Relaxed structures: Al7PAs2Sb4

Hydrostatic pressure was applied to Al7PAs2Sb4. The atoms and the lattice relaxed at each pressure.

Al7PAs2Sb4 (R3m), relaxed in HSE06 (VASP):
{"group": "R3m", "cell": {"a": 4.191, "c": 72.074}, "sites": [["Al", "3a", 0, 0, 0.1417], ["Al", "3a", 0, 0, 0.2814], ["Al", "3a", 0, 0, 0.4329], ["Al", "3a", 0, 0, 0.5702], ["Al", "3a", 0, 0, 0.7157], ["Al", "3a", 0, 0, 0.859], ["Al", "3a", 0, 0, 0.9986], ["As", "3a", 0, 0, 0.2472], ["As", "3a", 0, 0, 0.536], ["P", "3a", 0, 0, 0.1088], ["Sb", "3a", 0, 0, 0.396], ["Sb", "3a", 0, 0, 0.6788], ["Sb", "3a", 0, 0, 0.8221], ["Sb", "3a", 0, 0, 0.9617]]}

Al7PAs2Sb4 (R3m), relaxed in r2SCAN+D4 (VASP):
{"group": "R3m", "cell": {"a": 4.184, "c": 71.902}, "sites": [["Al", "3a", 0, 0, 0.1417], ["Al", "3a", 0, 0, 0.2813], ["Al", "3a", 0, 0, 0.433], ["Al", "3a", 0, 0, 0.5702], ["Al", "3a", 0, 0, 0.7157], ["Al", "3a", 0, 0, 0.8591], ["Al", "3a", 0, 0, 0.9985], ["As", "3a", 0, 0, 0.2471], ["As", "3a", 0, 0, 0.536], ["P", "3a", 0, 0, 0.1088], ["Sb", "3a", 0, 0, 0.396], ["Sb", "3a", 0, 0, 0.6788], ["Sb", "3a", 0, 0, 0.8222], ["Sb", "3a", 0, 0, 0.9616]]}

Al7PAs2Sb4 (R3m), at 2 GPa, relaxed in HSE06 (VASP):
{"group": "R3m", "cell": {"a": 4.149, "c": 71.416}, "sites": [["Al", "3a", 0, 0, 0.1417], ["Al", "3a", 0, 0, 0.2813], ["Al", "3a", 0, 0, 0.433], ["Al", "3a", 0, 0, 0.5702], ["Al", "3a", 0, 0, 0.7157], ["Al", "3a", 0, 0, 0.859], ["Al", "3a", 0, 0, 0.9985], ["As", "3a", 0, 0, 0.2471], ["As", "3a", 0, 0, 0.536], ["P", "3a", 0, 0, 0.1087], ["Sb", "3a", 0, 0, 0.3961], ["Sb", "3a", 0, 0, 0.6789], ["Sb", "3a", 0, 0, 0.8221], ["Sb", "3a", 0, 0, 0.9617]]}

Al7PAs2Sb4 (R3m), at 2 GPa, relaxed in PBEsol (VASP):
{"group": "R3m", "cell": {"a": 4.149, "c": 71.317}, "sites": [["Al", "3a", 0, 0, 0.0015], ["Al", "3a", 0, 0, 0.1409], ["Al", "3a", 0, 0, 0.2842], ["Al", "3a", 0, 0, 0.4298], ["Al", "3a", 0, 0, 0.5668], ["Al", "3a", 0, 0, 0.7188], ["Al", "3a", 0, 0, 0.8584], ["As", "3a", 0, 0, 0.4641], ["As", "3a", 0, 0, 0.753], ["P", "3a", 0, 0, 0.8914], ["Sb", "3a", 0, 0, 0.0383], ["Sb", "3a", 0, 0, 0.1778], ["Sb", "3a", 0, 0, 0.3211], ["Sb", "3a", 0, 0, 0.6038]]}

Al7PAs2Sb4 (R3m), at 2 GPa, relaxed in r2SCAN (VASP):
{"group": "R3m", "cell": {"a": 4.156, "c": 71.473}, "sites": [["Al", "3a", 0, 0, 0.1417], ["Al", "3a", 0, 0, 0.2812], ["Al", "3a", 0, 0, 0.4331], ["Al", "3a", 0, 0, 0.5702], ["Al", "3a", 0, 0, 0.7157], ["Al", "3a", 0, 0, 0.8591], ["Al", "3a", 0, 0, 0.9985], ["As", "3a", 0, 0, 0.2471], ["As", "3a", 0, 0, 0.536], ["P", "3a", 0, 0, 0.1087], ["Sb", "3a", 0, 0, 0.3961], ["Sb", "3a", 0, 0, 0.6789], ["Sb", "3a", 0, 0, 0.8222], ["Sb", "3a", 0, 0, 0.9616]]}

Al7PAs2Sb4 (R3m), at 2 GPa, relaxed in r2SCAN+D4 (VASP):
{"group": "R3m", "cell": {"a": 4.142, "c": 71.242}, "sites": [["Al", "3a", 0, 0, 0.1416], ["Al", "3a", 0, 0, 0.2812], ["Al", "3a", 0, 0, 0.4331], ["Al", "3a", 0, 0, 0.5701], ["Al", "3a", 0, 0, 0.7158], ["Al", "3a", 0, 0, 0.8591], ["Al", "3a", 0, 0, 0.9985], ["As", "3a", 0, 0, 0.247], ["As", "3a", 0, 0, 0.5359], ["P", "3a", 0, 0, 0.1087], ["Sb", "3a", 0, 0, 0.3962], ["Sb", "3a", 0, 0, 0.6789], ["Sb", "3a", 0, 0, 0.8222], ["Sb", "3a", 0, 0, 0.9617]]}

Al7PAs2Sb4 (R3m), at 4 GPa, relaxed in HSE06 (VASP):
{"group": "R3m", "cell": {"a": 4.112, "c": 70.832}, "sites": [["Al", "3a", 0, 0, 0.0015], ["Al", "3a", 0, 0, 0.1409], ["Al", "3a", 0, 0, 0.2843], ["Al", "3a", 0, 0, 0.4298], ["Al", "3a", 0, 0, 0.5669], ["Al", "3a", 0, 0, 0.7188], ["Al", "3a", 0, 0, 0.8584], ["As", "3a", 0, 0, 0.4641], ["As", "3a", 0, 0, 0.753], ["P", "3a", 0, 0, 0.8914], ["Sb", "3a", 0, 0, 0.0383], ["Sb", "3a", 0, 0, 0.1778], ["Sb", "3a", 0, 0, 0.3211], ["Sb", "3a", 0, 0, 0.6038]]}

Al7PAs2Sb4 (R3m), at 4 GPa, relaxed in PBEsol (VASP):
{"group": "R3m", "cell": {"a": 4.111, "c": 70.704}, "sites": [["Al", "3a", 0, 0, 0.0015], ["Al", "3a", 0, 0, 0.1409], ["Al", "3a", 0, 0, 0.2842], ["Al", "3a", 0, 0, 0.4298], ["Al", "3a", 0, 0, 0.5667], ["Al", "3a", 0, 0, 0.7189], ["Al", "3a", 0, 0, 0.8584], ["As", "3a", 0, 0, 0.4642], ["As", "3a", 0, 0, 0.7531], ["P", "3a", 0, 0, 0.8915], ["Sb", "3a", 0, 0, 0.0383], ["Sb", "3a", 0, 0, 0.1778], ["Sb", "3a", 0, 0, 0.321], ["Sb", "3a", 0, 0, 0.6037]]}

Al7PAs2Sb4 (R3m), at 4 GPa, relaxed in r2SCAN (VASP):
{"group": "R3m", "cell": {"a": 4.119, "c": 70.883}, "sites": [["Al", "3a", 0, 0, 0.1416], ["Al", "3a", 0, 0, 0.2811], ["Al", "3a", 0, 0, 0.4332], ["Al", "3a", 0, 0, 0.5702], ["Al", "3a", 0, 0, 0.7157], ["Al", "3a", 0, 0, 0.8591], ["Al", "3a", 0, 0, 0.9985], ["As", "3a", 0, 0, 0.247], ["As", "3a", 0, 0, 0.5359], ["P", "3a", 0, 0, 0.1087], ["Sb", "3a", 0, 0, 0.3962], ["Sb", "3a", 0, 0, 0.6789], ["Sb", "3a", 0, 0, 0.8223], ["Sb", "3a", 0, 0, 0.9617]]}

Al7PAs2Sb4 (R3m), at 4 GPa, relaxed in r2SCAN+D4 (VASP):
{"group": "R3m", "cell": {"a": 4.106, "c": 70.678}, "sites": [["Al", "3a", 0, 0, 0.1416], ["Al", "3a", 0, 0, 0.2811], ["Al", "3a", 0, 0, 0.4332], ["Al", "3a", 0, 0, 0.5701], ["Al", "3a", 0, 0, 0.7158], ["Al", "3a", 0, 0, 0.8591], ["Al", "3a", 0, 0, 0.9985], ["As", "3a", 0, 0, 0.2469], ["As", "3a", 0, 0, 0.5359], ["P", "3a", 0, 0, 0.1086], ["Sb", "3a", 0, 0, 0.3963], ["Sb", "3a", 0, 0, 0.679], ["Sb", "3a", 0, 0, 0.8222], ["Sb", "3a", 0, 0, 0.9617]]}

Al7PAs2Sb4 (R3m), at 6 GPa, relaxed in HSE06 (VASP):
{"group": "R3m", "cell": {"a": 4.078, "c": 70.307}, "sites": [["Al", "3a", 0, 0, 0.0015], ["Al", "3a", 0, 0, 0.1409], ["Al", "3a", 0, 0, 0.2843], ["Al", "3a", 0, 0, 0.4298], ["Al", "3a", 0, 0, 0.5668], ["Al", "3a", 0, 0, 0.7189], ["Al", "3a", 0, 0, 0.8584], ["As", "3a", 0, 0, 0.4641], ["As", "3a", 0, 0, 0.7531], ["P", "3a", 0, 0, 0.8914], ["Sb", "3a", 0, 0, 0.0383], ["Sb", "3a", 0, 0, 0.1777], ["Sb", "3a", 0, 0, 0.321], ["Sb", "3a", 0, 0, 0.6037]]}

Al7PAs2Sb4 (R3m), at 6 GPa, relaxed in PBEsol (VASP):
{"group": "R3m", "cell": {"a": 4.076, "c": 70.156}, "sites": [["Al", "3a", 0, 0, 0.0015], ["Al", "3a", 0, 0, 0.1408], ["Al", "3a", 0, 0, 0.2842], ["Al", "3a", 0, 0, 0.4299], ["Al", "3a", 0, 0, 0.5666], ["Al", "3a", 0, 0, 0.719], ["Al", "3a", 0, 0, 0.8585], ["As", "3a", 0, 0, 0.4642], ["As", "3a", 0, 0, 0.7532], ["P", "3a", 0, 0, 0.8916], ["Sb", "3a", 0, 0, 0.0383], ["Sb", "3a", 0, 0, 0.1777], ["Sb", "3a", 0, 0, 0.3209], ["Sb", "3a", 0, 0, 0.6035]]}

Al7PAs2Sb4 (R3m), at 6 GPa, relaxed in r2SCAN (VASP):
{"group": "R3m", "cell": {"a": 4.085, "c": 70.355}, "sites": [["Al", "3a", 0, 0, 0.1416], ["Al", "3a", 0, 0, 0.281], ["Al", "3a", 0, 0, 0.4332], ["Al", "3a", 0, 0, 0.5702], ["Al", "3a", 0, 0, 0.7157], ["Al", "3a", 0, 0, 0.8592], ["Al", "3a", 0, 0, 0.9984], ["As", "3a", 0, 0, 0.2469], ["As", "3a", 0, 0, 0.5359], ["P", "3a", 0, 0, 0.1086], ["Sb", "3a", 0, 0, 0.3963], ["Sb", "3a", 0, 0, 0.679], ["Sb", "3a", 0, 0, 0.8223], ["Sb", "3a", 0, 0, 0.9617]]}

Al7PAs2Sb4 (R3m), at 6 GPa, relaxed in r2SCAN+D4 (VASP):
{"group": "R3m", "cell": {"a": 4.073, "c": 70.16}, "sites": [["Al", "3a", 0, 0, 0.1415], ["Al", "3a", 0, 0, 0.281], ["Al", "3a", 0, 0, 0.4333], ["Al", "3a", 0, 0, 0.5701], ["Al", "3a", 0, 0, 0.7158], ["Al", "3a", 0, 0, 0.8591], ["Al", "3a", 0, 0, 0.9985], ["As", "3a", 0, 0, 0.2469], ["As", "3a", 0, 0, 0.5359], ["P", "3a", 0, 0, 0.1085], ["Sb", "3a", 0, 0, 0.3964], ["Sb", "3a", 0, 0, 0.679], ["Sb", "3a", 0, 0, 0.8223], ["Sb", "3a", 0, 0, 0.9617]]}
